Computed properties of Pd3CuGa2 (P4/mmm)

This crystal was modelled from Pd3CuIn2 (P4/mmm) by replacing In by Ga.

Method
The geometry is from r2SCAN (our DFT code, 500 eV cutoff) under symmetry constraints. Values from the hybrid HSE06 (our DFT code) follow a separate relaxation.

Computing times, on virtual CPUs of a shared AMD EPYC server
Method | k-points | One run
r2SCAN (our DFT code) | 12×12×4 | 45 s on 1 CPU
LAK (VASP) | 12×12×4 | not given
r2SCAN-L (VASP) | 12×12×4 | not given
HSE06 (our DFT code) | 10×10×3 | 34 s on 4 CPUs
HSE12s (our DFT code) | 10×10×3 | 38 s on 4 CPUs
One run is the wall time to compute the 6-atom cell from scratch, at fixed geometry with those k-points, plus any analysis of its bands, orbitals and charges, which differs between methods.

The plasma energy is the unscreened one, from the bands' slopes on the Fermi surface, which was sampled on a fine grid of its own, and not on the k-mesh. It is not the plasmon's energy, which is shifted by transitions between bands. Among metals that have been measured, Drude fits to optical data mostly come within 10% of such values for simple and noble metals. They are up to about 40% lower for transition metals and their compounds, and lower still for strongly correlated ones. The mean over directions is a root mean square. The product ρλ of resistivity and mean free path follows from the Fermi surface alone, which was sampled on a fine grid of its own, and not on the k-mesh. It assumes one mean free path λ for all electrons, and gives neither ρ nor λ by itself. The smaller it is, the less resistivity a thin film's or wire's surfaces add. As a guide to real films it is rough: among metals that have been measured, fits to resistivity against thickness match it for some, and are larger for most, at times tenfold. The mean over directions is a harmonic one, and can be far from the value in any one direction: here the values in the basal plane and along c differ by a factor of up to 2.2. HSE06 tends to make a metal's bands too wide and its moments too large, so a GGA is often nearer to measurement.

Properties
Formation energy (eV/atom): r2SCAN gives −0.484, HSE06 gives −0.646
Volume per atom (Å³): r2SCAN gives 14.01, HSE06 gives 14.15
Drude plasma energy (mean over directions), in eV: r2SCAN gives 6.78
Resistivity times mean free path, ρλ (mean over directions), in 10⁻¹⁶ Ω m²: r2SCAN gives 9.7

It has no band gap in r2SCAN, and the states at the Fermi level are mainly Pd d and Ga p. It has none in HSE06 or HSE12s either.

Stability
At 0 K, PBEsol in our DFT code finds it unstable against strain.

Structure
The crystal is tetragonal (P4/mmm). Its primitive cell in extended XYZ format, in Å:
6
Lattice="3.1414 0 0 0 3.1414 0 0 0 8.5205" pbc="T T T"
Cu 1.571 1.571 4.26
Pd 0 0 0
Pd 0 0 2.831
Pd 0 0 5.689
Ga 1.571 1.571 1.51
Ga 1.571 1.571 7.011